LiFeCl6 (P-1)

This crystal was modelled from LiRuF6 (R-3) by replacing F by Cl, then replacing Ru by Fe.

Structure relaxed by PBEsol in our DFT code. Also run on that structure: the hybrid HSE06 (VASP). Relaxed separately: the machine-learned potential PET-OMat-S.

Computing times, on virtual CPUs of a shared AMD EPYC server
Method | k-points | One run
PBEsol (our DFT code) | 4×4×3 | 89 s on 1 CPU
r2SCAN (our DFT code) | 4×4×3 | 38 s on 2 CPUs
M08-SO (VASP) | 3×2×2 | not given
HSE06 (VASP) | 3×2×2 | not given
PET-OMat-S | n/a | under 1 s on 1 CPU
PBEsol+DMFT (w2dynamics) | 8×6×6 | not given
One run is the wall time to compute the 16-atom cell from scratch, at fixed geometry with those k-points, plus any analysis of its bands, orbitals and charges, which differs between methods. DMFT's k-points and times are for primitive cells, which can have fewer atoms, and one run covers its bands and all the iterations of its loop.

The relaxed crystal lies within 0.1 Å of the higher symmetry R-3. In a test of crystals so near a higher symmetry, about one in twenty had stopped over 1 meV per atom short of its minimum. Bulk LiFeCl6 was computed with one antiparallel order, which can lower its symmetry. At its relaxed geometry under PBEsol, the parallel order ends about 25 meV per magnetic atom higher, and no other order was tried.

The crystal is triclinic (P-1). Its 16-atom cell in fractional coordinates:
a, b, c = 5.909, 6.308, 8.618 Å; α, β, γ = 84.82°, 90.21°, 89.98°
Li 0 0 0
Li 0.5 0.5 0.5
Cl 0.1408 0.3168 0.4216
Cl 0.8592 0.6832 0.5784
Cl 0.6924 0.15 0.5869
Cl 0.3076 0.85 0.4131
Cl 0.1654 0.0089 0.7299
Cl 0.8346 0.9911 0.2701
Cl 0.6408 0.8168 0.9216
Cl 0.3592 0.1832 0.0784
Cl 0.1924 0.65 0.0869
Cl 0.8076 0.35 0.9131
Cl 0.6653 0.5089 0.2299
Cl 0.3347 0.4911 0.7701
Fe 0 0 0.5
Fe 0.5 0.5 0

Band gap (eV): PBEsol gives 0.11, HSE06 gives 0.81
Formation energy (eV/atom): PBEsol gives −0.812, PET-OMat-S gives −0.921
Volume per atom (Å³): PBEsol gives 19.99, PET-OMat-S gives 22.48
Bulk modulus (GPa): PBEsol gives 23, PET-OMat-S gives 14

The PBEsol gap is so narrow that the bands may be crossed or inverted. M08-SO typically makes a semiconductor's gap 1.7 eV too wide. The hybrid M08-SO in the program VASP disagrees on the band gap, giving 2.80 eV. Dynamical mean-field theory (PBEsol+DMFT in w2dynamics; U = 7.2 eV and J = 0.82 eV on Fe d; a static U of 4 eV on Cl p) describes the paramagnet at 600 K. Such results depend on U and J, and a gap is typically 0.6 eV off. The paramagnet is an insulator, whose states are 2% Fe d just below the gap and 63% just above. It has a gap of about 1.0 eV and unscreened d moments of up to 3.2 μB.

At 0 K, PBEsol finds no imaginary vibration at the zone centre, though PET-OMat-S finds it unstable, with imaginary vibration at the zone centre (down to 48i cm⁻¹).